Trigonal Mo3VS4Se4 from first principles

This crystal was derived from Mo3ReS4Se4 (P3m1; itself made from MoS2 by substitution) by replacing Re by V.

We optimised the atoms and lattice with plane-wave PBE+D3(BJ) in GPAW, keeping the symmetry. We then ran r2SCAN+rVV10 (VASP) on the result.

Computing times, on virtual CPUs of a shared server
Method | k-points | One run
PBE+D3(BJ) (GPAW) | 12×12×2 | 6.2 min on 8 CPUs
r2SCAN+rVV10 (VASP) | 12×12×2 | not given
One run is the wall time to compute the 12-atom cell from scratch, at fixed geometry with those k-points, plus any analysis of its bands, orbitals and charges, which differs between methods.

The density of states is a broadened average over interpolated bands, and can be 20% or more from the value at the Fermi level itself. The formation energy's elemental references include the S8 molecule. The spins were started parallel, and another order may lie lower.

data_Mo3VS4Se4
_symmetry_space_group_name_H-M 'P3m1'
_symmetry_Int_Tables_number 156
_cell_length_a 3.211
_cell_length_b 3.211
_cell_length_c 24.594
_cell_angle_alpha 90
_cell_angle_beta 90
_cell_angle_gamma 120
loop_
_atom_site_label
_atom_site_fract_x
_atom_site_fract_y
_atom_site_fract_z
S1 0.3333 0.6667 0.4438
S2 0 0 0.0572
S3 0.3333 0.6667 0.8057
S4 0 0 0.6898
Se1 0.3333 0.6667 0.312
Se2 0 0 0.189
Se3 0.3333 0.6667 0.9374
Se4 0 0 0.5644
Mo1 0.3333 0.6667 0.1195
Mo2 0 0 0.3814
Mo3 0 0 0.8678
V1 0.3333 0.6667 0.632

Property | Method and value
Formation energy (eV/atom) | PBE+D3(BJ) gives −0.844
Spin moment per atom (μB) | PBE+D3(BJ) gives 0.07, r2SCAN+rVV10 gives 0.08
Volume per atom (Å³) | PBE+D3(BJ) gives 18.30
Density of states within 0.4 eV of E_F (states/eV per atom) | PBE+D3(BJ) gives 0.14, r2SCAN+rVV10 gives 0.07

It has no band gap in PBE+D3(BJ), and the states at the Fermi level are mainly V d.